Relaxed structures: InMnGaCl6

In InMnGaCl6, the spins of the Mn atoms were started parallel, alternating in sign from one plane of Mn to the next, or absent. Indices refer to the conventional cell of the ordered crystal (P312). On the hexagonal axes of the simpler crystal in which Mn and Ga aren't told apart, (0001) is of the type {0001} and (10-10) is of the type {10-10}. The atoms, the lattice and the sizes of the moments relaxed in each state.

InMnGaCl6 (P312), spins ferromagnetic, relaxed in PBEsol (GPAW):
{"group": "P312", "cell": {"a": 6.333, "c": 6.858}, "sites": [["Cl", "6l", 0.3469, 0.0416, 0.7986], ["Ga", "1e", "2/3", "1/3", 0], ["In", "1d", "1/3", "2/3", 0.5], ["Mn", "1a", 0, 0, 0]]}

InMnGaCl6 (P312), spins ferromagnetic, relaxed in mBEEF (VASP):
{"group": "P312", "cell": {"a": 6.408, "c": 7.254}, "sites": [["Cl", "6l", 0.3517, 0.0448, 0.8091], ["Ga", "1e", "2/3", "1/3", 0], ["In", "1d", "1/3", "2/3", 0.5], ["Mn", "1a", 0, 0, 0]]}

InMnGaCl6 (P312), spins alternating (0001) planes, relaxed in PBEsol (GPAW):
{"group": "P312", "cell": {"a": 6.333, "c": 6.857}, "sites": [["Cl", "6l", 0.0415, 0.3469, 0.2014], ["Ga", "1c", "1/3", "2/3", 0], ["In", "1f", "2/3", "1/3", 0.5], ["Mn", "1a", 0, 0, 0]]}

InMnGaCl6 (started in P312), spins alternating (10-10) planes, relaxed in PBEsol (GPAW):
{"group": "C2", "cell": {"a": 6.332, "b": 10.97, "c": 6.856, "beta": 90.01}, "sites": [["Cl", "4c", 0.1318, 0.8266, 0.2015], ["Cl", "4c", 0.1739, 0.5208, 0.2015], ["Cl", "4c", 0.1941, 0.1527, 0.2014], ["Ga", "2a", 0, 0.6666, 0], ["In", "2b", 0, 0.3334, 0.5], ["Mn", "2a", 0, 0.9999, 0]]}

InMnGaCl6 (started in P312), spins alternating (10-11) planes, relaxed in PBEsol (GPAW):
{"group": "C2", "cell": {"a": 6.332, "b": 10.969, "c": 6.857, "beta": 90.0}, "sites": [["Cl", "4c", 0.1317, 0.8266, 0.2015], ["Cl", "4c", 0.1739, 0.5208, 0.2015], ["Cl", "4c", 0.1941, 0.1527, 0.2013], ["Ga", "2a", 0, 0.6667, 0], ["In", "2b", 0, 0.3333, 0.5], ["Mn", "2a", 0, 0.9999, 0]]}

InMnGaCl6 (P312), no spin, relaxed in PBEsol (GPAW):
{"group": "P312", "cell": {"a": 6.162, "c": 6.716}, "sites": [["Cl", "6l", 0.3156, 0.0266, 0.8051], ["Ga", "1e", "2/3", "1/3", 0], ["In", "1d", "1/3", "2/3", 0.5], ["Mn", "1a", 0, 0, 0]]}

InMnGaCl6 (P312), no spin, relaxed in mBEEF (VASP):
{"group": "P312", "cell": {"a": 6.222, "c": 7.164}, "sites": [["Cl", "6l", 0.3282, 0.0352, 0.814], ["Ga", "1e", "2/3", "1/3", 0], ["In", "1d", "1/3", "2/3", 0.5], ["Mn", "1a", 0, 0, 0]]}
